Relaxed structures: AlB2P2Sb

Hydrostatic pressure was applied to AlB2P2Sb. The atoms and the lattice relaxed at each pressure.

AlB2P2Sb (P3m1), at 2.5 GPa, relaxed in PBE (VASP):
{"group": "P3m1", "cell": {"a": 3.587, "c": 8.95}, "sites": [["Al", "1a", 0, 0, 0.9998], ["B", "1b", "1/3", "2/3", 0.3245], ["B", "1c", "2/3", "1/3", 0.6699], ["P", "1a", 0, 0, 0.7351], ["P", "1b", "1/3", "2/3", 0.106], ["Sb", "1c", "2/3", "1/3", 0.4147]]}

AlB2P2Sb (P3m1), at 5 GPa, relaxed in PBE (VASP):
{"group": "P3m1", "cell": {"a": 3.56, "c": 8.896}, "sites": [["Al", "1a", 0, 0, 0.9991], ["B", "1b", "1/3", "2/3", 0.3246], ["B", "1c", "2/3", "1/3", 0.6704], ["P", "1a", 0, 0, 0.7347], ["P", "1b", "1/3", "2/3", 0.1062], ["Sb", "1c", "2/3", "1/3", 0.4151]]}

AlB2P2Sb (P3m1), at 10 GPa, relaxed in PBE (VASP):
{"group": "P3m1", "cell": {"a": 3.51, "c": 8.801}, "sites": [["Al", "1a", 0, 0, 0.9977], ["B", "1b", "1/3", "2/3", 0.3247], ["B", "1c", "2/3", "1/3", 0.6711], ["P", "1a", 0, 0, 0.7341], ["P", "1b", "1/3", "2/3", 0.1065], ["Sb", "1c", "2/3", "1/3", 0.4158]]}
